Computed properties of In2Al3N2Sb3 (R3m)

This crystal was built from In2Ga3As2Sb3 (R3m; itself made from GaSb by substitution) by replacing Ga by Al, then replacing As by N.

The DFT code relaxed the cell in r2SCAN, with the DFT code's soft PAW datasets, plane waves to 500 eV, Gaussian smearing of 0.1 eV. A copy was also relaxed with the hybrid HSE06 and PBEsol.

Computing times, on virtual CPUs of a shared AMD EPYC server
Method | k-points | One run
r2SCAN | 9×9×9 | 2.6 min on 1 CPU
PBEsol | 9×9×9 | 1.8 min on 1 CPU
r2SCAN+D4 | 9×9×9 | 2 min on 1 CPU
HSE06 | 9×9×9 | 4.4 min on 16 CPUs
One run is the wall time to compute the 10-atom cell from scratch, at fixed geometry with those k-points, plus any analysis of its bands, orbitals and charges, which differs between methods.

A machine-learned potential finds that this structure, once disturbed, distorts and gains at least 158 meV per atom. HSE06 tends to make a metal's bands too wide and its moments too large, so a GGA is often nearer to measurement. The density of states is a broadened average over interpolated bands, and can be 20% or more from the value at the Fermi level itself.

The crystal is trigonal (R3m). Its primitive cell in POSCAR format:
In2Al3N2Sb3
1.0
0 1.9865 -3.4407
0 -3.973 0
-16.9375 0 2.2938
Al N In Sb
3 2 2 3
Direct
0.1933 0.5967 0.79
0.3782 0.1891 0.5673
0.6222 0.8111 0.4333
0.6954 0.8477 0.5431
0.1064 0.0532 0.1596
0.0225 0.0113 0.0338
0.7947 0.3973 0.192
0.2973 0.6486 0.9459
0.4829 0.2414 0.7243
0.9071 0.4536 0.3607

Formation energy (eV/atom): r2SCAN gives 0.052, HSE06 gives 0.119, PBEsol gives 0.130
Volume per atom (Å³): r2SCAN gives 23.15, HSE06 gives 22.98, PBEsol gives 22.66
Density of states at E_F (states/eV per atom): r2SCAN gives 0.20, HSE06 gives 0.17, PBEsol gives 0.30
Highest phonon at Γ (cm⁻¹): r2SCAN gives 695, PBEsol gives 664

It has no band gap in r2SCAN. It has none in HSE06 either.

At 0 K, r2SCAN finds it unstable, with imaginary vibration at the zone centre (down to 105i cm⁻¹). In r2SCAN it is unstable against its elements.